Crystal record: K4Pt2TeSe3 (Cm)

K4Pt2TeSe3 was modelled from K2PtTe2 (Immm) by replacing 75% of the Te by Se in an ordered pattern.

Method
We optimised the atoms and lattice with plane-wave HSE06 in VASP, keeping the symmetry. For comparison we relaxed it with r2SCAN (VASP) and the machine-learned potential PET-OMAD-S.

Computing times, on virtual CPUs of a shared Intel Xeon server
Method | k-points | One run
HSE06 (VASP) | 3×3×3 | not given
r2SCAN (VASP) | 4×4×4 | not given
MS2 (GPAW) | 4×4×4 | 4.1 min on 6 CPUs
MS-PBEl (VASP) | 4×4×4 | not given
PBE0 (VASP) | 2×2×2 | not given
PET-OMAD-S | n/a | under 1 s on 1 CPU
One run is the wall time to compute the 10-atom cell from scratch, at fixed geometry with those k-points, plus any analysis of its bands, orbitals and charges, which differs between methods. Semilocal runs correct the energies, forces and stresses of HSE06 (VASP) for a coarse k-mesh, and a single run's time leaves them out.

Spin-orbit coupling is left out of the properties listed below, though the crystal holds Pt and Te. The HSE06 k-mesh is coarse, which can put its gap about 0.05 eV off.

Properties
Method | Band gap (eV) | Formation energy (eV/atom) | Volume per atom (Å³) | Bulk modulus (GPa)
HSE06 | 1.86 | −1.032 | 28.89 | n/a
r2SCAN | 1.10 | −1.036 | 28.55 | n/a
PET-OMAD-S | n/a | −0.851 | 27.82 | 28

In HSE06 the gap is indirect. PBE0 typically makes a semiconductor's gap 0.5 eV too wide. The hybrid PBE0 in the program VASP disagrees on the band gap, giving 2.56 eV.

Stability
At 0 K, PET-OMAD-S finds no imaginary vibration in a supercell of 80 atoms. Its HSE06 energy of mixing from K2PtTe2 and K2PtSe2 in the Immm structure is +11 meV/atom.

Structure
data_K4Pt2TeSe3
_symmetry_space_group_name_H-M 'Cm'
_symmetry_Int_Tables_number 8
_cell_length_a 8.51
_cell_length_b 9.982
_cell_length_c 7.629
_cell_angle_alpha 90
_cell_angle_beta 116.92
_cell_angle_gamma 90
loop_
_atom_site_label
_atom_site_fract_x
_atom_site_fract_y
_atom_site_fract_z
K1 0.4896 0.2035 0.9914
K2 0.4952 0.1971 0.5033
Se1 0.2254 0 0.1128
Se2 0.2166 0 0.6088
Te1 0.7774 0 0.3862
Se3 0.7942 0 0.8958
Pt1 0.0086 0 0.2495
Pt2 0.008 0 0.7575